TlAuSe (P4/nmm)

This crystal was derived from TlCuSe (P4/nmm) by replacing Cu by Au.

How was it computed?
VASP relaxed the cell in r2SCAN+rVV10, with PBE PAW potentials (Se, Au, Tl_d), a 500 eV cutoff, Gaussian smearing of 0.02 eV. A copy was also relaxed with rev-vdW-DF2 (VASP), LDA (GPAW) and BEEF-vdW (VASP).

Computing times, on virtual CPUs of a shared Intel Xeon server
Method | k-points | One run
r2SCAN+rVV10 (VASP) | 6×6×3 | not given
rev-vdW-DF2 (VASP) | 6×6×3 | not given
LDA (GPAW) | 6×6×3 | 41 s on 2 CPUs
BEEF-vdW (VASP) | 6×6×3 | not given
TPSS (VASP) | 6×6×3 | not given
One run is the wall time to compute the 6-atom cell from scratch, at fixed geometry with those k-points, plus any analysis of its bands, orbitals and charges, which differs between methods.

A machine-learned potential finds that this structure, once disturbed, distorts and gains at least 125 meV per atom. BEEF-vdW is a GGA with nonlocal correlation for dispersion forces, fitted with surface chemistry in mind.

Where are the atoms?
The crystal is tetragonal (P4/nmm). Its primitive cell in POSCAR format:
TlAuSe
1.0
4.1191 0 0
0 4.1191 0
0 0 8.6269
Au Se Tl
2 2 2
Direct
0 0 0
0.5 0.5 0
0.5 0 0.778
0 0.5 0.222
0.5 0 0.3573
0 0.5 0.6427

What does the calculation predict?
Property | r2SCAN+rVV10 | rev-vdW-DF2 | LDA | BEEF-vdW
Formation energy (eV/atom) | −0.104 | −0.075 | −0.047 | −0.109
Volume per atom (Å³) | 24.40 | 24.59 | 22.73 | 27.44
Bulk modulus (GPa) | 41 | 37 | n/a | n/a
Shear modulus (GPa) | 8 | 8 | n/a | n/a
Highest TO phonon at Γ (cm⁻¹) | n/a | 134 | n/a | 122

It has no band gap in r2SCAN+rVV10.

What is known of its stability?
At 0 K, rev-vdW-DF2 finds it unstable, with imaginary vibration at the zone centre (down to 51i cm⁻¹).